Relaxed structures: V3W

In V3W, one W atom in 8 was replaced by Nb or Mo. All runs used one cell of 32 atoms, in which the atoms and the lattice relaxed.

V3W (P4/mmm), relaxed in HSE06:
{"group": "P4/mmm", "cell": {"a": 4.265, "c": 3.02}, "sites": [["V", "1a", 0, 0, 0], ["V", "2e", 0, 0.5, 0.5], ["W", "1c", 0.5, 0.5, 0]]}

Nb substituting for W in V3W (P4/mmm), 1 in 8, relaxed in r2SCAN:
{"group": "I4/mmm", "cell": {"a": 8.579, "c": 12.158}, "sites": [["Nb", "2a", 0, 0, 0], ["V", "8f", 0.25, 0.25, 0.25], ["V", "8h", 0.2495, 0.2495, 0.5], ["V", "16n", 0, 0.2499, 0.3754], ["V", "16n", 0, 0.252, 0.1266], ["W", "2b", 0, 0, 0.5], ["W", "4c", 0, 0.5, 0], ["W", "4d", 0, 0.5, 0.25], ["W", "4e", 0, 0, 0.2507]]}

Nb substituting for W in V3W (P4/mmm), 1 in 8, relaxed in PBEsol:
{"group": "I4/mmm", "cell": {"a": 8.517, "c": 12.078}, "sites": [["Nb", "2a", 0, 0, 0], ["V", "8f", 0.25, 0.25, 0.25], ["V", "8h", 0.2492, 0.2492, 0.5], ["V", "16n", 0, 0.2499, 0.3754], ["V", "16n", 0, 0.2517, 0.1264], ["W", "2b", 0, 0, 0.5], ["W", "4c", 0, 0.5, 0], ["W", "4d", 0, 0.5, 0.25], ["W", "4e", 0, 0, 0.2508]]}

Nb substituting for W in V3W (P4/mmm), 1 in 8, relaxed in HSE06:
{"group": "I4/mmm", "cell": {"a": 8.544, "c": 12.103}, "sites": [["Nb", "2a", 0, 0, 0], ["V", "8f", 0.25, 0.25, 0.25], ["V", "8h", 0.2489, 0.2489, 0], ["V", "16n", 0, 0.2501, 0.3759], ["V", "16n", 0, 0.2519, 0.1272], ["W", "2b", 0, 0, 0.5], ["W", "4c", 0, 0.5, 0], ["W", "4d", 0, 0.5, 0.25], ["W", "4e", 0, 0, 0.251]]}

Mo substituting for W in V3W (P4/mmm), 1 in 8, relaxed in r2SCAN:
{"group": "I4/mmm", "cell": {"a": 8.564, "c": 12.126}, "sites": [["Mo", "2a", 0, 0, 0], ["V", "8f", 0.25, 0.25, 0.25], ["V", "8h", 0.2485, 0.2485, 0.5], ["V", "16n", 0, 0.249, 0.1245], ["V", "16n", 0, 0.2504, 0.3747], ["W", "2b", 0, 0, 0.5], ["W", "4c", 0, 0.5, 0], ["W", "4d", 0, 0.5, 0.25], ["W", "4e", 0, 0, 0.2507]]}

Mo substituting for W in V3W (P4/mmm), 1 in 8, relaxed in PBEsol:
{"group": "I4/mmm", "cell": {"a": 8.504, "c": 12.044}, "sites": [["Mo", "2a", 0, 0, 0], ["V", "8f", 0.25, 0.25, 0.25], ["V", "8h", 0.2488, 0.2488, 0.5], ["V", "16n", 0, 0.249, 0.1245], ["V", "16n", 0, 0.2504, 0.3748], ["W", "2b", 0, 0, 0.5], ["W", "4c", 0, 0.5, 0], ["W", "4d", 0, 0.5, 0.25], ["W", "4e", 0, 0, 0.2506]]}

Mo substituting for W in V3W (P4/mmm), 1 in 8, relaxed in HSE06:
{"group": "I4/mmm", "cell": {"a": 8.528, "c": 12.071}, "sites": [["Mo", "2a", 0, 0, 0], ["V", "8f", 0.25, 0.25, 0.25], ["V", "8h", 0.2476, 0.2476, 0.5], ["V", "16n", 0, 0.2483, 0.1236], ["V", "16n", 0, 0.2506, 0.3741], ["W", "2b", 0, 0, 0.5], ["W", "4c", 0, 0.5, 0], ["W", "4d", 0, 0.5, 0.25], ["W", "4e", 0, 0, 0.2503]]}
